Relaxed structures: NbCu2CoAl2

A uniaxial stress strained NbCu2CoAl2 along [010]. Positive strain is tensile. Indices refer to the conventional cell of the ordered crystal (Pmma). The atoms and the rest of the lattice relaxed, so that the only stress is the imposed one.

NbCu2CoAl2 (Pmma), unstable to distortion according to a learned potential, relaxed in r2SCAN (our DFT code):
{"group": "Pmma", "cell": {"a": 4.217, "b": 2.843, "c": 13.061}, "sites": [["Al", "2e", 0.25, 0, 0.0765], ["Al", "2e", 0.25, 0, 0.7741], ["Co", "2f", 0.25, 0.5, 0.9252], ["Cu", "2f", 0.25, 0.5, 0.2445], ["Cu", "2f", 0.25, 0.5, 0.6217], ["Nb", "2e", 0.25, 0, 0.4293]]}

NbCu2CoAl2 (Pmma), unstable to distortion according to a learned potential, relaxed in PBEsol (VASP):
{"group": "Pmma", "cell": {"a": 4.228, "b": 2.809, "c": 13.081}, "sites": [["Al", "2e", 0.25, 0, 0.0774], ["Al", "2e", 0.25, 0, 0.7749], ["Co", "2f", 0.25, 0.5, 0.9258], ["Cu", "2f", 0.25, 0.5, 0.2486], ["Cu", "2f", 0.25, 0.5, 0.621], ["Nb", "2e", 0.25, 0, 0.4313]]}

NbCu2CoAl2 (Pmma), unstable to distortion according to a learned potential, relaxed in LDA (our DFT code):
{"group": "Pmma", "cell": {"a": 4.185, "b": 2.778, "c": 12.959}, "sites": [["Al", "2e", 0.25, 0, 0.0773], ["Al", "2e", 0.25, 0, 0.7754], ["Co", "2f", 0.25, 0.5, 0.9259], ["Cu", "2f", 0.25, 0.5, 0.2482], ["Cu", "2f", 0.25, 0.5, 0.622], ["Nb", "2e", 0.25, 0, 0.4312]]}

NbCu2CoAl2 (Pmma), unstable to distortion according to a learned potential, relaxed in r2SCAN+rVV10 (our DFT code):
{"group": "Pmma", "cell": {"a": 4.206, "b": 2.837, "c": 13.022}, "sites": [["Al", "2e", 0.25, 0, 0.0767], ["Al", "2e", 0.25, 0, 0.7738], ["Co", "2f", 0.25, 0.5, 0.9252], ["Cu", "2f", 0.25, 0.5, 0.2445], ["Cu", "2f", 0.25, 0.5, 0.6214], ["Nb", "2e", 0.25, 0, 0.4292]]}

NbCu2CoAl2 (Pmma), -2% uniaxial strain along [010], relaxed in r2SCAN (our DFT code):
{"group": "Pmma", "cell": {"a": 4.246, "b": 2.787, "c": 13.187}, "sites": [["Al", "2e", 0.25, 0, 0.0772], ["Al", "2e", 0.25, 0, 0.7762], ["Co", "2f", 0.25, 0.5, 0.9265], ["Cu", "2f", 0.25, 0.5, 0.2472], ["Cu", "2f", 0.25, 0.5, 0.6231], ["Nb", "2e", 0.25, 0, 0.4312]]}

NbCu2CoAl2 (Pmma), -2% uniaxial strain along [010], relaxed in PBEsol (VASP):
{"group": "Pmma", "cell": {"a": 4.258, "b": 2.753, "c": 13.212}, "sites": [["Al", "2e", 0.25, 0, 0.0781], ["Al", "2e", 0.25, 0, 0.777], ["Co", "2f", 0.25, 0.5, 0.9271], ["Cu", "2f", 0.25, 0.5, 0.2512], ["Cu", "2f", 0.25, 0.5, 0.6222], ["Nb", "2e", 0.25, 0, 0.433]]}

NbCu2CoAl2 (Pmma), -2% uniaxial strain along [010], relaxed in LDA (our DFT code):
{"group": "Pmma", "cell": {"a": 4.215, "b": 2.723, "c": 13.09}, "sites": [["Al", "2e", 0.25, 0, 0.0781], ["Al", "2e", 0.25, 0, 0.7774], ["Co", "2f", 0.25, 0.5, 0.9272], ["Cu", "2f", 0.25, 0.5, 0.2508], ["Cu", "2f", 0.25, 0.5, 0.6231], ["Nb", "2e", 0.25, 0, 0.4328]]}

NbCu2CoAl2 (Pmma), -2% uniaxial strain along [010], relaxed in r2SCAN+rVV10 (our DFT code):
{"group": "Pmma", "cell": {"a": 4.237, "b": 2.78, "c": 13.147}, "sites": [["Al", "2e", 0.25, 0, 0.0774], ["Al", "2e", 0.25, 0, 0.776], ["Co", "2f", 0.25, 0.5, 0.9264], ["Cu", "2f", 0.25, 0.5, 0.2473], ["Cu", "2f", 0.25, 0.5, 0.6229], ["Nb", "2e", 0.25, 0, 0.4312]]}

NbCu2CoAl2 (Pmma), -2% uniaxial strain along [010], relaxed in HSE06 (our DFT code):
{"group": "Pmma", "cell": {"a": 4.262, "b": 2.776, "c": 13.227}, "sites": [["Al", "2e", 0.25, 0, 0.0748], ["Al", "2e", 0.25, 0, 0.7771], ["Co", "2f", 0.25, 0.5, 0.9265], ["Cu", "2f", 0.25, 0.5, 0.2466], ["Cu", "2f", 0.25, 0.5, 0.6232], ["Nb", "2e", 0.25, 0, 0.4318]]}

NbCu2CoAl2 (Pmma), -1% uniaxial strain along [010], relaxed in r2SCAN (our DFT code):
{"group": "Pmma", "cell": {"a": 4.231, "b": 2.815, "c": 13.119}, "sites": [["Al", "2e", 0.25, 0, 0.0768], ["Al", "2e", 0.25, 0, 0.7751], ["Co", "2f", 0.25, 0.5, 0.9258], ["Cu", "2f", 0.25, 0.5, 0.2458], ["Cu", "2f", 0.25, 0.5, 0.6224], ["Nb", "2e", 0.25, 0, 0.4303]]}

NbCu2CoAl2 (Pmma), -1% uniaxial strain along [010], relaxed in PBEsol (VASP):
{"group": "Pmma", "cell": {"a": 4.243, "b": 2.781, "c": 13.146}, "sites": [["Al", "2e", 0.25, 0, 0.0777], ["Al", "2e", 0.25, 0, 0.776], ["Co", "2f", 0.25, 0.5, 0.9264], ["Cu", "2f", 0.25, 0.5, 0.2499], ["Cu", "2f", 0.25, 0.5, 0.6216], ["Nb", "2e", 0.25, 0, 0.4322]]}

NbCu2CoAl2 (Pmma), -1% uniaxial strain along [010], relaxed in LDA (our DFT code):
{"group": "Pmma", "cell": {"a": 4.201, "b": 2.75, "c": 13.024}, "sites": [["Al", "2e", 0.25, 0, 0.0777], ["Al", "2e", 0.25, 0, 0.7764], ["Co", "2f", 0.25, 0.5, 0.9265], ["Cu", "2f", 0.25, 0.5, 0.2496], ["Cu", "2f", 0.25, 0.5, 0.6225], ["Nb", "2e", 0.25, 0, 0.4321]]}

NbCu2CoAl2 (Pmma), -1% uniaxial strain along [010], relaxed in r2SCAN+rVV10 (our DFT code):
{"group": "Pmma", "cell": {"a": 4.221, "b": 2.808, "c": 13.083}, "sites": [["Al", "2e", 0.25, 0, 0.077], ["Al", "2e", 0.25, 0, 0.7749], ["Co", "2f", 0.25, 0.5, 0.9258], ["Cu", "2f", 0.25, 0.5, 0.2459], ["Cu", "2f", 0.25, 0.5, 0.6222], ["Nb", "2e", 0.25, 0, 0.4302]]}

NbCu2CoAl2 (Pmma), -1% uniaxial strain along [010], relaxed in HSE06 (our DFT code):
{"group": "Pmma", "cell": {"a": 4.249, "b": 2.805, "c": 13.163}, "sites": [["Al", "2e", 0.25, 0, 0.0747], ["Al", "2e", 0.25, 0, 0.776], ["Co", "2f", 0.25, 0.5, 0.926], ["Cu", "2f", 0.25, 0.5, 0.2454], ["Cu", "2f", 0.25, 0.5, 0.6225], ["Nb", "2e", 0.25, 0, 0.4311]]}

NbCu2CoAl2 (Pmma), +1% uniaxial strain along [010], relaxed in r2SCAN (our DFT code):
{"group": "Pmma", "cell": {"a": 4.199, "b": 2.872, "c": 13.002}, "sites": [["Al", "2e", 0.25, 0, 0.0761], ["Al", "2e", 0.25, 0, 0.773], ["Co", "2f", 0.25, 0.5, 0.9246], ["Cu", "2f", 0.25, 0.5, 0.2429], ["Cu", "2f", 0.25, 0.5, 0.6209], ["Nb", "2e", 0.25, 0, 0.428]]}

NbCu2CoAl2 (Pmma), +1% uniaxial strain along [010], relaxed in PBEsol (VASP):
{"group": "Pmma", "cell": {"a": 4.212, "b": 2.837, "c": 13.015}, "sites": [["Al", "2e", 0.25, 0, 0.077], ["Al", "2e", 0.25, 0, 0.7739], ["Co", "2f", 0.25, 0.5, 0.9251], ["Cu", "2f", 0.25, 0.5, 0.2471], ["Cu", "2f", 0.25, 0.5, 0.6203], ["Nb", "2e", 0.25, 0, 0.4303]]}

NbCu2CoAl2 (Pmma), +1% uniaxial strain along [010], relaxed in LDA (our DFT code):
{"group": "Pmma", "cell": {"a": 4.17, "b": 2.806, "c": 12.897}, "sites": [["Al", "2e", 0.25, 0, 0.0769], ["Al", "2e", 0.25, 0, 0.7744], ["Co", "2f", 0.25, 0.5, 0.9252], ["Cu", "2f", 0.25, 0.5, 0.2467], ["Cu", "2f", 0.25, 0.5, 0.6214], ["Nb", "2e", 0.25, 0, 0.4302]]}

NbCu2CoAl2 (Pmma), +1% uniaxial strain along [010], relaxed in r2SCAN+rVV10 (our DFT code):
{"group": "Pmma", "cell": {"a": 4.189, "b": 2.865, "c": 12.964}, "sites": [["Al", "2e", 0.25, 0, 0.0763], ["Al", "2e", 0.25, 0, 0.7728], ["Co", "2f", 0.25, 0.5, 0.9246], ["Cu", "2f", 0.25, 0.5, 0.243], ["Cu", "2f", 0.25, 0.5, 0.6207], ["Nb", "2e", 0.25, 0, 0.428]]}

NbCu2CoAl2 (Pmma), +1% uniaxial strain along [010], relaxed in HSE06 (our DFT code):
{"group": "Pmma", "cell": {"a": 4.217, "b": 2.861, "c": 13.037}, "sites": [["Al", "2e", 0.25, 0, 0.0746], ["Al", "2e", 0.25, 0, 0.7737], ["Co", "2f", 0.25, 0.5, 0.9252], ["Cu", "2f", 0.25, 0.5, 0.2425], ["Cu", "2f", 0.25, 0.5, 0.6208], ["Nb", "2e", 0.25, 0, 0.4288]]}

NbCu2CoAl2 (Pmma), +2% uniaxial strain along [010], relaxed in r2SCAN (our DFT code):
{"group": "Pmma", "cell": {"a": 4.181, "b": 2.901, "c": 12.943}, "sites": [["Al", "2e", 0.25, 0, 0.0757], ["Al", "2e", 0.25, 0, 0.772], ["Co", "2f", 0.25, 0.5, 0.9241], ["Cu", "2f", 0.25, 0.5, 0.2413], ["Cu", "2f", 0.25, 0.5, 0.62], ["Nb", "2e", 0.25, 0, 0.4265]]}

NbCu2CoAl2 (Pmma), +2% uniaxial strain along [010], relaxed in PBEsol (VASP):
{"group": "Pmma", "cell": {"a": 4.197, "b": 2.865, "c": 12.952}, "sites": [["Al", "2e", 0.25, 0, 0.0766], ["Al", "2e", 0.25, 0, 0.7729], ["Co", "2f", 0.25, 0.5, 0.9245], ["Cu", "2f", 0.25, 0.5, 0.2457], ["Cu", "2f", 0.25, 0.5, 0.6196], ["Nb", "2e", 0.25, 0, 0.4292]]}

NbCu2CoAl2 (Pmma), +2% uniaxial strain along [010], relaxed in LDA (our DFT code):
{"group": "Pmma", "cell": {"a": 4.155, "b": 2.834, "c": 12.835}, "sites": [["Al", "2e", 0.25, 0, 0.0766], ["Al", "2e", 0.25, 0, 0.7734], ["Co", "2f", 0.25, 0.5, 0.9246], ["Cu", "2f", 0.25, 0.5, 0.2453], ["Cu", "2f", 0.25, 0.5, 0.6208], ["Nb", "2e", 0.25, 0, 0.4292]]}

NbCu2CoAl2 (Pmma), +2% uniaxial strain along [010], relaxed in r2SCAN+rVV10 (our DFT code):
{"group": "Pmma", "cell": {"a": 4.171, "b": 2.893, "c": 12.908}, "sites": [["Al", "2e", 0.25, 0, 0.0759], ["Al", "2e", 0.25, 0, 0.7718], ["Co", "2f", 0.25, 0.5, 0.924], ["Cu", "2f", 0.25, 0.5, 0.2414], ["Cu", "2f", 0.25, 0.5, 0.6198], ["Nb", "2e", 0.25, 0, 0.4265]]}

NbCu2CoAl2 (Pmma), +2% uniaxial strain along [010], relaxed in HSE06 (our DFT code):
{"group": "Pmma", "cell": {"a": 4.199, "b": 2.89, "c": 12.978}, "sites": [["Al", "2e", 0.25, 0, 0.0744], ["Al", "2e", 0.25, 0, 0.7723], ["Co", "2f", 0.25, 0.5, 0.9246], ["Cu", "2f", 0.25, 0.5, 0.2406], ["Cu", "2f", 0.25, 0.5, 0.6196], ["Nb", "2e", 0.25, 0, 0.427]]}

NbCu2CoAl2 (Pmma), +2% uniaxial strain along [010], other dimensions held, relaxed in r2SCAN (our DFT code):
{"group": "Pmma", "cell": {"a": 4.216, "b": 2.901, "c": 13.059}, "sites": [["Al", "2e", 0.25, 0, 0.0758], ["Al", "2e", 0.25, 0, 0.7726], ["Co", "2f", 0.25, 0.5, 0.9244], ["Cu", "2f", 0.25, 0.5, 0.2425], ["Cu", "2f", 0.25, 0.5, 0.6204], ["Nb", "2e", 0.25, 0, 0.4275]]}

NbCu2CoAl2 (Pmma), +2% uniaxial strain along [010], other dimensions held, relaxed in PBEsol (VASP):
{"group": "Pmma", "cell": {"a": 4.228, "b": 2.865, "c": 13.08}, "sites": [["Al", "2e", 0.25, 0, 0.0766], ["Al", "2e", 0.25, 0, 0.7736], ["Co", "2f", 0.25, 0.5, 0.9249], ["Cu", "2f", 0.25, 0.5, 0.2472], ["Cu", "2f", 0.25, 0.5, 0.62], ["Nb", "2e", 0.25, 0, 0.4301]]}

NbCu2CoAl2 (Pmma), +2% uniaxial strain along [010], other dimensions held, relaxed in LDA (our DFT code):
{"group": "Pmma", "cell": {"a": 4.185, "b": 2.834, "c": 12.96}, "sites": [["Al", "2e", 0.25, 0, 0.0766], ["Al", "2e", 0.25, 0, 0.7741], ["Co", "2f", 0.25, 0.5, 0.925], ["Cu", "2f", 0.25, 0.5, 0.2468], ["Cu", "2f", 0.25, 0.5, 0.6211], ["Nb", "2e", 0.25, 0, 0.43]]}

NbCu2CoAl2 (Pmma), +2% uniaxial strain along [010], other dimensions held, relaxed in r2SCAN+rVV10 (our DFT code):
{"group": "Pmma", "cell": {"a": 4.206, "b": 2.893, "c": 13.023}, "sites": [["Al", "2e", 0.25, 0, 0.076], ["Al", "2e", 0.25, 0, 0.7724], ["Co", "2f", 0.25, 0.5, 0.9244], ["Cu", "2f", 0.25, 0.5, 0.2427], ["Cu", "2f", 0.25, 0.5, 0.6202], ["Nb", "2e", 0.25, 0, 0.4274]]}

NbCu2CoAl2 (Pmma), +2% uniaxial strain along [010], other dimensions held, relaxed in HSE06 (our DFT code):
{"group": "Pmma", "cell": {"a": 4.234, "b": 2.89, "c": 13.1}, "sites": [["Al", "2e", 0.25, 0, 0.0742], ["Al", "2e", 0.25, 0, 0.7733], ["Co", "2f", 0.25, 0.5, 0.925], ["Cu", "2f", 0.25, 0.5, 0.2422], ["Cu", "2f", 0.25, 0.5, 0.6202], ["Nb", "2e", 0.25, 0, 0.4283]]}
